Relaxed structures: Ga3Al2Sb5

Films of Ga3Al2Sb5 with (100) faces were cut to different thicknesses. Each has the bulk's composition, and bare surfaces. Indices refer to the conventional cell of the ordered crystal (I-4m2). On the cubic axes of the simpler crystal in which Al and Ga aren't told apart, (100) is of the type {110}. The in-plane lattice was held at the bulk's, and all atoms relaxed.

Ga3Al2Sb5 (I-4m2), relaxed in PBE (VASP):
{"group": "I-4m2", "cell": {"a": 4.407, "c": 31.006}, "sites": [["Al", "4e", 0, 0, 0.1001], ["Ga", "2b", 0, 0, 0.5], ["Ga", "4e", 0, 0, 0.2998], ["Sb", "2d", 0, 0.5, 0.75], ["Sb", "4f", 0, 0.5, 0.1501], ["Sb", "4f", 0, 0.5, 0.55]]}

The (100) surface of Ga3Al2Sb5 (I-4m2), 4.4 Å film, relaxed in PBE (VASP):
20
Lattice="4.407 0 0 0 31.0059 0 0 0 15.2035" pbc="T T F"
Sb 0 1.764 6.175
Sb 0 14.226 6.178
Sb 0 20.344 6.206
Sb 0 26.652 6.207
Sb 0 7.994 6.278
Al 2.204 2.824 7.282
Ga 2.204 15.269 7.302
Ga 2.204 21.425 7.282
Al 2.204 27.701 7.321
Ga 2.204 9.079 7.358
Ga 0 24.582 7.846
Ga 0 5.922 7.922
Al 0 12.198 7.882
Al 0 18.327 7.921
Ga 0 30.772 7.902
Sb 2.204 23.497 8.926
Sb 2.204 4.841 8.998
Sb 2.204 11.149 8.997
Sb 2.204 17.267 9.029
Sb 2.204 29.729 9.026

The (100) surface of Ga3Al2Sb5 (I-4m2), 6.6 Å film, relaxed in PBE (VASP):
30
Lattice="4.407 0 0 0 31.0059 0 0 0 17.407" pbc="T T F"
Sb 0 1.507 6.233
Sb 0 7.702 6.244
Sb 0 13.914 6.248
Sb 0 20.127 6.247
Sb 0 26.321 6.231
Ga 2.204 9.056 6.939
Al 2.204 2.847 6.955
Ga 2.204 15.251 6.967
Ga 2.204 21.466 6.963
Al 2.204 27.662 6.952
Ga 0 0.325 8.704
Sb 2.204 4.893 8.704
Ga 0 6.518 8.704
Sb 2.204 11.092 8.704
Al 0 12.705 8.704
Sb 2.204 17.31 8.704
Al 0 18.922 8.704
Sb 2.204 23.519 8.704
Ga 0 25.139 8.704
Sb 2.204 29.705 8.704
Ga 2.204 15.251 10.44
Ga 2.204 21.466 10.444
Al 2.204 2.847 10.452
Ga 2.204 9.056 10.468
Al 2.204 27.662 10.455
Sb 0 1.507 11.174
Sb 0 7.702 11.163
Sb 0 13.914 11.159
Sb 0 20.127 11.16
Sb 0 26.321 11.176

The (100) surface of Ga3Al2Sb5 (I-4m2), 8.8 Å film, relaxed in PBE (VASP):
40
Lattice="4.407 0 0 0 31.0059 0 0 0 19.6105" pbc="T T F"
Sb 0 1.506 6.217
Sb 0 7.704 6.23
Sb 0 13.92 6.198
Sb 0 20.129 6.196
Sb 0 26.319 6.205
Ga 2.204 8.989 7.046
Ga 2.204 15.182 7.046
Ga 2.204 21.392 7.045
Al 2.204 2.774 7.068
Al 2.204 27.585 7.06
Ga 0 0.186 8.584
Ga 0 6.383 8.594
Al 0 12.591 8.56
Al 0 18.791 8.552
Ga 0 24.994 8.572
Sb 2.204 4.813 8.792
Sb 2.204 11.024 8.771
Sb 2.204 17.224 8.763
Sb 2.204 23.427 8.769
Sb 2.204 29.622 8.787
Sb 0 1.721 10.847
Sb 0 7.924 10.842
Sb 0 14.119 10.824
Sb 0 20.316 10.818
Sb 0 26.527 10.84
Ga 2.204 9.491 11.039
Ga 2.204 15.688 11.026
Ga 2.204 21.886 11.016
Al 2.204 3.288 11.058
Al 2.204 28.094 11.051
Al 0 18.277 12.543
Ga 0 5.889 12.565
Al 0 12.083 12.551
Ga 0 24.492 12.565
Ga 0 30.685 12.564
Sb 2.204 4.626 13.415
Sb 2.204 10.816 13.405
Sb 2.204 17.009 13.394
Sb 2.204 23.207 13.381
Sb 2.204 29.423 13.413
